Relaxed structures: CuGaSe2

The amount of Mg in CuGaSe2 was varied, by putting it in place of one Cu atom in cells of 32 and 16 atoms. In each cell the atoms and the lattice relaxed.

Mg substituting for Cu in CuGaSe2 (I-42d), 12.5% Mg, relaxed in r2SCAN (VASP):
{"group": "I-4", "cell": {"a": 8.002, "c": 22.447}, "sites": [["Cu", "2a", 0, 0, 0], ["Cu", "2b", 0, 0, 0.5], ["Cu", "2c", 0, 0.5, 0.25], ["Cu", "8g", 0.2456, 0.7503, 0.1238], ["Ga", "4e", 0, 0, 0.2471], ["Ga", "4f", 0, 0.5, 0.5007], ["Ga", "8g", 0.2432, 0.2517, 0.1221], ["Mg", "2d", 0, 0.5, 0.75], ["Se", "8g", 0.0007, 0.76, 0.6837], ["Se", "8g", 0.0029, 0.7442, 0.187], ["Se", "8g", 0.0036, 0.2474, 0.938], ["Se", "8g", 0.0045, 0.249, 0.4389]]}

Mg substituting for Cu in CuGaSe2 (I-42d), 12.5% Mg, relaxed in PBEsol (VASP):
{"group": "I-4", "cell": {"a": 7.96, "c": 22.373}, "sites": [["Cu", "2a", 0, 0, 0], ["Cu", "2b", 0, 0, 0.5], ["Cu", "2c", 0, 0.5, 0.25], ["Cu", "8g", 0.2456, 0.7503, 0.1237], ["Ga", "4e", 0, 0, 0.247], ["Ga", "4f", 0, 0.5, 0.501], ["Ga", "8g", 0.2427, 0.2522, 0.122], ["Mg", "2d", 0, 0.5, 0.75], ["Se", "8g", 0.0027, 0.7604, 0.6831], ["Se", "8g", 0.0052, 0.7424, 0.1871], ["Se", "8g", 0.0055, 0.2451, 0.938], ["Se", "8g", 0.0068, 0.2473, 0.4391]]}

Mg substituting for Cu in CuGaSe2 (I-42d), 25% Mg, relaxed in r2SCAN (VASP):
16
Lattice="-2.8495 -2.8486 -5.6846 -2.8495 -2.8486 5.6846 -5.7036 5.702 0" pbc="T T T"
Se -4.32 -1.48 -4.337
Se -7.188 1.434 -4.248
Ga -5.7 -2.847 -2.779
Cu -8.552 0.004 -2.841
Se -7.13 -1.357 -1.43
Se -9.974 1.364 -1.43
Se -4.356 1.465 -1.361
Se -7.049 4.24 -1.361
Ga -8.569 -2.763 -0.004
Cu -11.354 0.018 0.011
Cu -5.75 -0.011 0.011
Ga -8.535 2.77 -0.004
Se -4.23 -1.366 1.348
Se -7.066 1.422 1.436
Mg -5.7 -2.847 2.838
Ga -8.552 0.004 2.783

Mg substituting for Cu in CuGaSe2 (I-42d), 25% Mg, relaxed in PBEsol (VASP):
16
Lattice="-2.835 -2.8342 -5.6622 -2.835 -2.8342 5.6622 -5.6759 5.6741 0" pbc="T T T"
Se -4.295 -1.48 -4.333
Se -7.177 1.431 -4.23
Ga -5.672 -2.833 -2.766
Mg -2.836 0.001 -2.831
Se -7.095 -1.328 -1.427
Se -9.924 1.336 -1.427
Se -4.349 1.452 -1.342
Se -7 4.225 -1.342
Ga -8.529 -2.741 -0.004
Cu -11.302 0.024 0.009
Cu -5.717 -0.016 0.009
Ga -8.49 2.75 -0.004
Se -4.213 -1.351 1.33
Se -7.007 1.412 1.432
Ga -8.509 0.004 2.768
Cu -5.674 2.839 2.832
